Relaxed structures: Al2In2GaP5

One point defect at a time was put into Al2In2GaP5: Al-on-P antisite (site 6 of 10); P vacancy (site 8 of 10); In vacancy (site 4 of 4). The perfect cell has 40 atoms. Its lattice was held, and the atoms relaxed.

A neutral Al-on-P antisite (site 6 of 10) in Al2In2GaP5 (Pm), 40-atom cell, spin-polarized, relaxed in PBE:
40
Lattice="4.0168 6.9574 0 8.0353 -0.0009 -0.0033 -4.0113 2.3159 -16.4104" pbc="T T T"
In 2.035 5.782 -16.398
Al 4.005 2.347 -16.307
Al 5.995 5.794 -16.307
P 0.048 2.291 -13.898
P 4.041 2.319 -13.906
P 2.044 5.777 -13.855
P 6.038 5.777 -13.906
Ga 0.036 4.596 -13.166
Ga 2.063 8.106 -13.166
Ga 4.04 4.625 -13.119
Ga 6.056 8.099 -13.145
P 0.147 4.513 -10.795
P 2.191 8.052 -10.795
P 6.043 8.107 -10.769
P 3.968 4.667 -10.738
Al 2.08 3.404 -9.966
Al 4.117 6.933 -9.966
In 6.047 3.466 -9.908
In 8.169 6.879 -9.916
P 2.122 3.398 -7.548
P 4.144 6.899 -7.548
Al 7.717 7.14 -7.362
P 5.946 3.524 -7.345
In 1.991 5.808 -6.713
In 0.018 2.308 -6.596
Al 4.029 2.502 -6.413
Al 5.873 5.695 -6.413
P 4.064 2.362 -4.054
P 7.924 2.383 -4.061
P 6.012 5.736 -4.054
P 9.883 5.89 -4.117
Al 6.001 1.183 -3.3
Al 8.001 4.648 -3.3
In 1.967 1.183 -3.223
In 3.891 4.711 -3.109
P 6.136 1.102 -0.919
P 8.139 4.571 -0.919
P 1.909 1.217 -0.667
P 3.896 4.708 -0.576
In 8.06 6.942 -0.016

A neutral P vacancy (site 8 of 10) in Al2In2GaP5 (Pm), 40-atom cell, relaxed in PBE:
39
Lattice="4.0168 6.9574 0 8.0353 -0.0009 -0.0033 -4.0113 2.3159 -16.4104" pbc="T T T"
Al 3.981 2.323 -16.364
Al 6.004 5.828 -16.364
In 4.031 9.269 -16.387
P 4.005 2.313 -13.931
P 2.002 5.802 -13.906
P 6.024 5.811 -13.931
P 0.023 2.306 -13.83
Ga 4.008 4.643 -13.158
Ga 0.014 4.64 -13.126
Ga 2.014 8.104 -13.126
Ga 6.038 8.11 -13.067
P 3.943 4.681 -10.76
P 0.117 4.573 -10.732
P 2.123 8.049 -10.732
P 5.982 8.142 -10.648
Al 2.058 3.477 -9.873
In 6.021 3.481 -9.88
Al 4.043 6.915 -9.873
In 8.086 6.927 -9.782
P 2.168 3.485 -7.45
P 4.091 6.816 -7.45
P 5.96 3.516 -7.327
P 8.063 6.941 -7.206
In 0.066 2.281 -6.691
Al 4.038 2.285 -6.575
Al 6.066 5.796 -6.575
In 2.087 5.752 -6.073
P 4.11 2.318 -4.179
P 6.073 5.718 -4.179
P 8.029 2.322 -4.124
In 3.693 4.825 -3.514
Al 6.058 1.31 -3.33
Al 7.919 4.535 -3.33
In 2.071 1.124 -3.227
P 6.107 1.106 -0.958
P 8.121 4.594 -0.958
P 3.834 4.744 -0.856
P 1.901 1.222 -0.67
In 5.961 3.516 -0.083

A neutral In vacancy (site 4 of 4) in Al2In2GaP5 (Pm), 40-atom cell, spin-polarized, relaxed in PBE:
39
Lattice="4.0168 6.9574 0 8.0353 -0.0009 -0.0033 -4.0113 2.3159 -16.4104" pbc="T T T"
Al 3.954 2.376 -16.381
In 1.987 5.81 -16.394
Al 5.944 5.823 -16.381
P 3.994 2.343 -13.94
P -0.054 2.35 -13.911
P 5.993 5.805 -13.94
P 1.996 5.805 -13.837
Ga 5.986 8.14 -13.193
Ga -0.02 4.647 -13.136
Ga 4.001 4.647 -13.123
Ga 1.99 8.13 -13.136
P 5.942 8.165 -10.779
P 0.1 4.575 -10.741
P 3.954 4.674 -10.721
P 2.113 8.062 -10.741
Al 2.043 3.453 -9.92
Al 4.057 6.941 -9.92
In 8.024 6.963 -9.898
In 6.036 3.473 -9.837
P 2.176 3.375 -7.504
P 4.191 6.864 -7.504
P 6.036 3.472 -7.281
P 7.991 6.982 -7.342
In 2.072 5.761 -6.6
In 0.127 2.246 -6.458
Al 4.086 2.279 -6.537
Al 6.095 5.758 -6.537
P 4.129 2.194 -4.153
P 6.19 5.763 -4.153
P 10.017 5.812 -4.046
P 7.998 2.34 -3.885
Al 6.041 1.108 -3.241
In 4.074 4.605 -3.228
Al 8.087 4.65 -3.241
P 6.024 1.114 -0.866
P 1.724 1.324 -0.91
P 8.072 4.662 -0.866
P 3.875 4.72 -0.67
In 3.82 0.114 -0.096
